IrPdGe2Si2 (R-3m)

IrPdGe2Si2 was built from IrNiGe2Si2 (R-3m; itself made from CoNiSi4 by substitution) by replacing Ni by Pd.

Method
The geometry is from r2SCAN (VASP, 500 eV cutoff) under symmetry constraints. Single-point runs followed with RPA@r2SCAN (VASP). Values from PBEsol (GPAW) and the machine-learned potential MACE-MPA-0 follow a separate relaxation.

Computing times, on virtual CPUs of a shared Intel Xeon server
Method | k-points | One run
r2SCAN (VASP) | 10×10×10 | not given
r2SCAN (GPAW) | 10×10×10 | 14 min on 8 CPUs
PBEsol (GPAW) | 10×10×10 | 2.2 min on 8 CPUs
r2SCAN-L (VASP) | 10×10×10 | not given
RPA@r2SCAN (VASP) | n/a | not given
MACE-MPA-0 | n/a | under 1 s on 1 CPU
One run is the wall time to compute the 6-atom cell from scratch, at fixed geometry with those k-points, plus any analysis of its bands, orbitals and charges, which differs between methods. The RPA's time for a cell covers about twenty starts of its program, on the primitive cell and several k-meshes, which count as one run.

The RPA's numerical error is about 5 meV per atom in a crystal with a clear gap and 15 in one without, or at times three times that, so it doesn't resolve smaller differences. The density of states is a broadened average over interpolated bands, and can be 20% or more from the value at the Fermi level itself.

Properties
Property | Method and value
Formation energy (eV/atom) | r2SCAN gives −0.224, PBEsol gives −0.304, RPA@r2SCAN gives −0.161, MACE-MPA-0 gives −0.230
Volume per atom (Å³) | r2SCAN gives 16.58, PBEsol gives 16.48, MACE-MPA-0 gives 16.97
Bulk modulus (GPa) | MACE-MPA-0 gives 138
Density of states at E_F (states/eV per atom) | r2SCAN gives 0.23, PBEsol gives 0.25

It has no band gap in r2SCAN.

Stability
At 0 K, MACE-MPA-0 finds it unstable, with imaginary vibration in a supercell of 24 atoms (down to 33i cm⁻¹).

Structure
The crystal is trigonal (R-3m). Its primitive cell in extended XYZ format, in Å:
6
Lattice="-4.1298 0 0 2.0649 -3.5765 0 2.0649 1.1922 6.7369" pbc="T T T"
Si 0 -2.384 4.233
Si 0 0 2.504
Pd 2.065 -1.192 3.368
Ge -2.065 -1.192 0.84
Ge 2.065 -1.192 5.897
Ir 0 0 0